Relaxed structures: Ga2SbP

In Ga2SbP, one P atom in 8 was replaced by As or Te. All runs used one cell of 32 atoms, in which the atoms and the lattice relaxed.

As substituting for P in Ga2SbP (P-4m2), 1 in 8, relaxed in PBEsol (VASP):
{"group": "I-42m", "cell": {"a": 11.556, "c": 11.612}, "sites": [["As", "2a", 0, 0, 0], ["Ga", "8i", 0.1241, 0.1241, 0.6119], ["Ga", "8i", 0.1292, 0.1292, 0.1147], ["Ga", "16j", 0.1246, 0.3752, 0.3888], ["P", "2b", 0, 0, 0.5], ["P", "4c", 0, 0.5, 0], ["P", "8i", 0.2484, 0.2484, 0.4999], ["Sb", "16j", 0.0003, 0.251, 0.7494]]}

Te substituting for P in Ga2SbP (P-4m2), 1 in 8, relaxed in PBEsol (VASP):
{"group": "I-42m", "cell": {"a": 11.697, "c": 11.611}, "sites": [["Ga", "8i", 0.1219, 0.1219, 0.1124], ["Ga", "8i", 0.1419, 0.1419, 0.624], ["Ga", "16j", 0.123, 0.3755, 0.8909], ["P", "2a", 0, 0, 0], ["P", "4c", 0, 0.5, 0], ["P", "8i", 0.2443, 0.2443, 0.9987], ["Sb", "16j", 0.0019, 0.2535, 0.2487], ["Te", "2b", 0, 0, 0.5]]}
